Relaxed structures: SrYMg4Pt2

A uniaxial stress strained SrYMg4Pt2 along [100]. Positive strain is tensile. Indices refer to the conventional cell of the ordered crystal (Amm2). The atoms and the rest of the lattice relaxed, so that the only stress is the imposed one.

SrYMg4Pt2 (Amm2), relaxed in PBEsol:
{"group": "Amm2", "cell": {"a": 8.244, "b": 4.185, "c": 10.434}, "sites": [["Mg", "4c", 0.1969, 0, 0.2878], ["Mg", "4c", 0.3102, 0, 0.5987], ["Pt", "2a", 0, 0, 0.7162], ["Pt", "2b", 0.5, 0, 0.1795], ["Sr", "2a", 0, 0, 0.0025], ["Y", "2b", 0.5, 0, 0.8815]]}

SrYMg4Pt2 (Amm2), relaxed in HSE03:
{"group": "Amm2", "cell": {"a": 8.303, "b": 4.21, "c": 10.607}, "sites": [["Mg", "4c", 0.1959, 0, 0.2857], ["Mg", "4c", 0.3108, 0, 0.6006], ["Pt", "2a", 0, 0, 0.7165], ["Pt", "2b", 0.5, 0, 0.1803], ["Sr", "2a", 0, 0, 0.0022], ["Y", "2b", 0.5, 0, 0.8813]]}

SrYMg4Pt2 (Amm2), relaxed in HSE06:
{"group": "Amm2", "cell": {"a": 8.309, "b": 4.207, "c": 10.601}, "sites": [["Mg", "4c", 0.1958, 0, 0.2854], ["Mg", "4c", 0.3108, 0, 0.6007], ["Pt", "2a", 0, 0, 0.7166], ["Pt", "2b", 0.5, 0, 0.1805], ["Sr", "2a", 0, 0, 0.0022], ["Y", "2b", 0.5, 0, 0.8812]]}

SrYMg4Pt2 (Amm2), -2% uniaxial strain along [100], relaxed in r2SCAN:
{"group": "Amm2", "cell": {"a": 8.102, "b": 4.258, "c": 10.594}, "sites": [["Mg", "4c", 0.1961, 0, 0.2858], ["Mg", "4c", 0.3109, 0, 0.6012], ["Pt", "2a", 0, 0, 0.7176], ["Pt", "2b", 0.5, 0, 0.1766], ["Sr", "2a", 0, 0, 0.002], ["Y", "2b", 0.5, 0, 0.8828]]}

SrYMg4Pt2 (Amm2), -2% uniaxial strain along [100], relaxed in PBEsol:
{"group": "Amm2", "cell": {"a": 8.078, "b": 4.232, "c": 10.446}, "sites": [["Mg", "4c", 0.1965, 0, 0.2883], ["Mg", "4c", 0.3099, 0, 0.5986], ["Pt", "2a", 0, 0, 0.7174], ["Pt", "2b", 0.5, 0, 0.1769], ["Sr", "2a", 0, 0, 0.0032], ["Y", "2b", 0.5, 0, 0.8814]]}

SrYMg4Pt2 (Amm2), -2% uniaxial strain along [100], relaxed in HSE03:
{"group": "Amm2", "cell": {"a": 8.129, "b": 4.26, "c": 10.615}, "sites": [["Mg", "4c", 0.1957, 0, 0.2862], ["Mg", "4c", 0.3103, 0, 0.6005], ["Pt", "2a", 0, 0, 0.7178], ["Pt", "2b", 0.5, 0, 0.1772], ["Sr", "2a", 0, 0, 0.0028], ["Y", "2b", 0.5, 0, 0.8816]]}

SrYMg4Pt2 (Amm2), -2% uniaxial strain along [100], relaxed in HSE06:
{"group": "Amm2", "cell": {"a": 8.135, "b": 4.257, "c": 10.608}, "sites": [["Mg", "4c", 0.1956, 0, 0.2859], ["Mg", "4c", 0.3103, 0, 0.6007], ["Pt", "2a", 0, 0, 0.7179], ["Pt", "2b", 0.5, 0, 0.1774], ["Sr", "2a", 0, 0, 0.0028], ["Y", "2b", 0.5, 0, 0.8815]]}

SrYMg4Pt2 (Amm2), -1% uniaxial strain along [100], relaxed in r2SCAN:
{"group": "Amm2", "cell": {"a": 8.184, "b": 4.237, "c": 10.585}, "sites": [["Mg", "4c", 0.1962, 0, 0.2855], ["Mg", "4c", 0.3112, 0, 0.6012], ["Pt", "2a", 0, 0, 0.7169], ["Pt", "2b", 0.5, 0, 0.1782], ["Sr", "2a", 0, 0, 0.0017], ["Y", "2b", 0.5, 0, 0.8827]]}

SrYMg4Pt2 (Amm2), -1% uniaxial strain along [100], relaxed in PBEsol:
{"group": "Amm2", "cell": {"a": 8.16, "b": 4.209, "c": 10.439}, "sites": [["Mg", "4c", 0.1966, 0, 0.288], ["Mg", "4c", 0.3101, 0, 0.5987], ["Pt", "2a", 0, 0, 0.7167], ["Pt", "2b", 0.5, 0, 0.1783], ["Sr", "2a", 0, 0, 0.0028], ["Y", "2b", 0.5, 0, 0.8815]]}

SrYMg4Pt2 (Amm2), -1% uniaxial strain along [100], relaxed in HSE03:
{"group": "Amm2", "cell": {"a": 8.212, "b": 4.236, "c": 10.611}, "sites": [["Mg", "4c", 0.1957, 0, 0.2859], ["Mg", "4c", 0.3105, 0, 0.6006], ["Pt", "2a", 0, 0, 0.7171], ["Pt", "2b", 0.5, 0, 0.1788], ["Sr", "2a", 0, 0, 0.0024], ["Y", "2b", 0.5, 0, 0.8815]]}

SrYMg4Pt2 (Amm2), -1% uniaxial strain along [100], relaxed in HSE06:
{"group": "Amm2", "cell": {"a": 8.218, "b": 4.233, "c": 10.604}, "sites": [["Mg", "4c", 0.1956, 0, 0.2856], ["Mg", "4c", 0.3106, 0, 0.6007], ["Pt", "2a", 0, 0, 0.7172], ["Pt", "2b", 0.5, 0, 0.179], ["Sr", "2a", 0, 0, 0.0025], ["Y", "2b", 0.5, 0, 0.8814]]}

SrYMg4Pt2 (Amm2), +1% uniaxial strain along [100], relaxed in r2SCAN:
{"group": "Amm2", "cell": {"a": 8.35, "b": 4.193, "c": 10.57}, "sites": [["Mg", "4c", 0.1966, 0, 0.2851], ["Mg", "4c", 0.3117, 0, 0.6011], ["Pt", "2a", 0, 0, 0.716], ["Pt", "2b", 0.5, 0, 0.1806], ["Sr", "2a", 0, 0, 0.0014], ["Y", "2b", 0.5, 0, 0.8825]]}

SrYMg4Pt2 (Amm2), +1% uniaxial strain along [100], relaxed in PBEsol:
{"group": "Amm2", "cell": {"a": 8.325, "b": 4.164, "c": 10.425}, "sites": [["Mg", "4c", 0.1971, 0, 0.2876], ["Mg", "4c", 0.3103, 0, 0.5987], ["Pt", "2a", 0, 0, 0.7158], ["Pt", "2b", 0.5, 0, 0.1805], ["Sr", "2a", 0, 0, 0.0024], ["Y", "2b", 0.5, 0, 0.8815]]}

SrYMg4Pt2 (Amm2), +1% uniaxial strain along [100], relaxed in HSE03:
{"group": "Amm2", "cell": {"a": 8.378, "b": 4.189, "c": 10.604}, "sites": [["Mg", "4c", 0.1961, 0, 0.2855], ["Mg", "4c", 0.311, 0, 0.6005], ["Pt", "2a", 0, 0, 0.7164], ["Pt", "2b", 0.5, 0, 0.181], ["Sr", "2a", 0, 0, 0.0022], ["Y", "2b", 0.5, 0, 0.8811]]}

SrYMg4Pt2 (Amm2), +1% uniaxial strain along [100], relaxed in HSE06:
{"group": "Amm2", "cell": {"a": 8.384, "b": 4.186, "c": 10.597}, "sites": [["Mg", "4c", 0.1961, 0, 0.2853], ["Mg", "4c", 0.3111, 0, 0.6007], ["Pt", "2a", 0, 0, 0.7165], ["Pt", "2b", 0.5, 0, 0.1812], ["Sr", "2a", 0, 0, 0.0022], ["Y", "2b", 0.5, 0, 0.881]]}

SrYMg4Pt2 (Amm2), +2% uniaxial strain along [100], relaxed in r2SCAN:
{"group": "Amm2", "cell": {"a": 8.432, "b": 4.171, "c": 10.561}, "sites": [["Mg", "4c", 0.1969, 0, 0.285], ["Mg", "4c", 0.3119, 0, 0.6009], ["Pt", "2a", 0, 0, 0.7159], ["Pt", "2b", 0.5, 0, 0.1814], ["Sr", "2a", 0, 0, 0.0014], ["Y", "2b", 0.5, 0, 0.8823]]}

SrYMg4Pt2 (Amm2), +2% uniaxial strain along [100], relaxed in PBEsol:
{"group": "Amm2", "cell": {"a": 8.407, "b": 4.14, "c": 10.422}, "sites": [["Mg", "4c", 0.1975, 0, 0.2875], ["Mg", "4c", 0.3104, 0, 0.5986], ["Pt", "2a", 0, 0, 0.7157], ["Pt", "2b", 0.5, 0, 0.1812], ["Sr", "2a", 0, 0, 0.0024], ["Y", "2b", 0.5, 0, 0.8814]]}

SrYMg4Pt2 (Amm2), +2% uniaxial strain along [100], relaxed in HSE03:
{"group": "Amm2", "cell": {"a": 8.461, "b": 4.166, "c": 10.599}, "sites": [["Mg", "4c", 0.1964, 0, 0.2854], ["Mg", "4c", 0.3112, 0, 0.6004], ["Pt", "2a", 0, 0, 0.7163], ["Pt", "2b", 0.5, 0, 0.1817], ["Sr", "2a", 0, 0, 0.0022], ["Y", "2b", 0.5, 0, 0.8809]]}

SrYMg4Pt2 (Amm2), +2% uniaxial strain along [100], relaxed in HSE06:
{"group": "Amm2", "cell": {"a": 8.467, "b": 4.164, "c": 10.592}, "sites": [["Mg", "4c", 0.1964, 0, 0.2852], ["Mg", "4c", 0.3113, 0, 0.6006], ["Pt", "2a", 0, 0, 0.7164], ["Pt", "2b", 0.5, 0, 0.1819], ["Sr", "2a", 0, 0, 0.0022], ["Y", "2b", 0.5, 0, 0.8807]]}

SrYMg4Pt2 (Amm2), +2% uniaxial strain along [100], other dimensions held, relaxed in r2SCAN:
{"group": "Amm2", "cell": {"a": 8.432, "b": 4.215, "c": 10.577}, "sites": [["Mg", "4c", 0.1963, 0, 0.2843], ["Mg", "4c", 0.3123, 0, 0.6018], ["Pt", "2a", 0, 0, 0.7154], ["Pt", "2b", 0.5, 0, 0.1818], ["Sr", "2a", 0, 0, 0.001], ["Y", "2b", 0.5, 0, 0.8826]]}

SrYMg4Pt2 (Amm2), +2% uniaxial strain along [100], other dimensions held, relaxed in PBEsol:
{"group": "Amm2", "cell": {"a": 8.407, "b": 4.186, "c": 10.434}, "sites": [["Mg", "4c", 0.1969, 0, 0.2868], ["Mg", "4c", 0.3109, 0, 0.5995], ["Pt", "2a", 0, 0, 0.7152], ["Pt", "2b", 0.5, 0, 0.1816], ["Sr", "2a", 0, 0, 0.002], ["Y", "2b", 0.5, 0, 0.8816]]}

SrYMg4Pt2 (Amm2), +2% uniaxial strain along [100], other dimensions held, relaxed in HSE03:
{"group": "Amm2", "cell": {"a": 8.461, "b": 4.217, "c": 10.599}, "sites": [["Mg", "4c", 0.1958, 0, 0.2847], ["Mg", "4c", 0.3117, 0, 0.6013], ["Pt", "2a", 0, 0, 0.7156], ["Pt", "2b", 0.5, 0, 0.1823], ["Sr", "2a", 0, 0, 0.0017], ["Y", "2b", 0.5, 0, 0.8812]]}

SrYMg4Pt2 (Amm2), +2% uniaxial strain along [100], other dimensions held, relaxed in HSE06:
{"group": "Amm2", "cell": {"a": 8.467, "b": 4.214, "c": 10.591}, "sites": [["Mg", "4c", 0.1957, 0, 0.2844], ["Mg", "4c", 0.3118, 0, 0.6015], ["Pt", "2a", 0, 0, 0.7157], ["Pt", "2b", 0.5, 0, 0.1825], ["Sr", "2a", 0, 0, 0.0017], ["Y", "2b", 0.5, 0, 0.8811]]}
